Relaxed structures: Hf4AuCu

Biaxial strain was applied to Hf4AuCu in the (001) plane. Positive strain is tensile. Indices refer to the conventional cell of the ordered crystal (C2/m). On the tetragonal axes of the simpler crystal in which Cu and Au aren't told apart, (001) is of the type {101}. The atoms and the rest of the lattice relaxed, so that the only stress is the imposed one.

Hf4AuCu (C2/m), -1% biaxial strain in the (001) plane, relaxed in PBE (VASP):
{"group": "C2/m", "cell": {"a": 11.758, "b": 3.187, "c": 6.494, "beta": 105.59}, "sites": [["Au", "2c", 0, 0, 0.5], ["Cu", "2a", 0, 0, 0], ["Hf", "4i", 0.1585, 0.5, 0.8366], ["Hf", "4i", 0.1607, 0.5, 0.3243]]}

Hf4AuCu (C2/m), -2% biaxial strain in the (001) plane, relaxed in PBE (VASP):
{"group": "C2/m", "cell": {"a": 11.639, "b": 3.155, "c": 6.558, "beta": 105.61}, "sites": [["Au", "2c", 0, 0, 0.5], ["Cu", "2a", 0, 0, 0], ["Hf", "4i", 0.158, 0.5, 0.8375], ["Hf", "4i", 0.1609, 0.5, 0.3237]]}

Hf4AuCu (C2/m), -3% biaxial strain in the (001) plane, relaxed in PBE (VASP):
{"group": "C2/m", "cell": {"a": 11.521, "b": 3.122, "c": 6.624, "beta": 105.7}, "sites": [["Au", "2c", 0, 0, 0.5], ["Cu", "2a", 0, 0, 0], ["Hf", "4i", 0.1574, 0.5, 0.8384], ["Hf", "4i", 0.161, 0.5, 0.323]]}

Hf4AuCu (C2/m), -3% biaxial strain in the (001) plane, other dimensions held, relaxed in PBE (VASP):
{"group": "C2/m", "cell": {"a": 11.52, "b": 3.122, "c": 6.419, "beta": 105.17}, "sites": [["Au", "2c", 0, 0, 0.5], ["Cu", "2a", 0, 0, 0], ["Hf", "4i", 0.1577, 0.5, 0.8379], ["Hf", "4i", 0.1609, 0.5, 0.3237]]}
